Relaxed structures: BaIr2Sn2

Films of BaIr2Sn2 with (101) faces were cut to different thicknesses. Each has the bulk's composition, and bare surfaces. Indices refer to the conventional cell of the ordered crystal (I4/mmm). The in-plane lattice was held at the bulk's, and all atoms relaxed.

The (101) surface of BaIr2Sn2 (I4/mmm), 4.2 Å film, relaxed in r2SCAN (VASP):
5
Lattice="4.4787 0 0 -2.2394 6.4084 0 0 0 16.0471" pbc="T T F"
Sn 2.239 1.38 6
Ir 0 1.623 7.398
Ba 2.239 4.83 8.024
Ir 2.239 1.628 8.649
Sn 0 1.871 10.047

The (101) surface of BaIr2Sn2 (I4/mmm), 4.2 Å film, relaxed in PBEsol (VASP):
5
Lattice="4.4338 0 0 -2.2169 6.3167 0 0 0 16.0471" pbc="T T F"
Sn 2.217 1.383 5.984
Ir 0 1.611 7.404
Ba 2.217 4.76 8.024
Ir 2.217 1.593 8.643
Sn 0 1.821 10.064

The (101) surface of BaIr2Sn2 (I4/mmm), 8.3 Å film, relaxed in r2SCAN (VASP):
10
Lattice="4.4787 0 0 -2.2394 6.4084 0 0 0 20.1989" pbc="T T F"
Sn 2.239 1.379 6.282
Ir 0 1.609 7.388
Ba 2.239 4.828 7.706
Ir 2.239 1.345 9.024
Sn 0 2.552 9.823
Sn 0 5.528 10.375
Ir 0 0.327 11.175
Ba 2.239 3.252 12.493
Ir 2.239 0.062 12.81
Sn 0 0.293 13.917

The (101) surface of BaIr2Sn2 (I4/mmm), 8.3 Å film, relaxed in PBEsol (VASP):
10
Lattice="4.4338 0 0 -2.2169 6.3167 0 0 0 20.1989" pbc="T T F"
Sn 2.217 1.352 6.265
Ir 0 1.579 7.412
Ba 2.217 4.751 7.738
Ir 2.217 1.321 9.006
Sn 0 2.535 9.837
Sn 0 5.429 10.362
Ir 0 0.327 11.193
Ba 2.217 3.213 12.461
Ir 2.217 0.069 12.787
Sn 0 0.295 13.934

The (101) surface of BaIr2Sn2 (I4/mmm), 12.5 Å film, relaxed in r2SCAN (VASP):
15
Lattice="4.4787 0 0 -2.2394 6.4084 0 0 0 24.3507" pbc="T T F"
Sn 2.239 1.416 6.16
Ir 0 1.581 7.236
Ba 2.239 4.914 7.767
Ir 2.239 1.266 8.956
Sn 0 2.511 9.643
Sn 0 5.599 10.574
Ir 0 0.411 11.184
Ba 2.239 3.251 12.175
Ir 0 6.09 13.166
Sn 0 0.902 13.776
Sn 0 3.991 14.707
Ir 2.239 5.235 15.394
Ba 2.239 1.587 16.584
Ir 0 4.92 17.115
Sn 2.239 5.085 18.191

The (101) surface of BaIr2Sn2 (I4/mmm), 12.5 Å film, relaxed in PBEsol (VASP):
15
Lattice="4.4338 0 0 -2.2169 6.3167 0 0 0 24.3507" pbc="T T F"
Sn 2.217 1.377 6.173
Ir 0 1.54 7.3
Ba 2.217 4.824 7.82
Ir 2.217 1.243 8.964
Sn 0 2.506 9.689
Sn 0 5.487 10.571
Ir 0 0.399 11.203
Ba 2.217 3.204 12.175
Ir 0 6.009 13.147
Sn 0 0.921 13.78
Sn 0 3.902 14.662
Ir 2.217 5.165 15.387
Ba 2.217 1.584 16.53
Ir 0 4.868 17.051
Sn 2.217 5.031 18.177
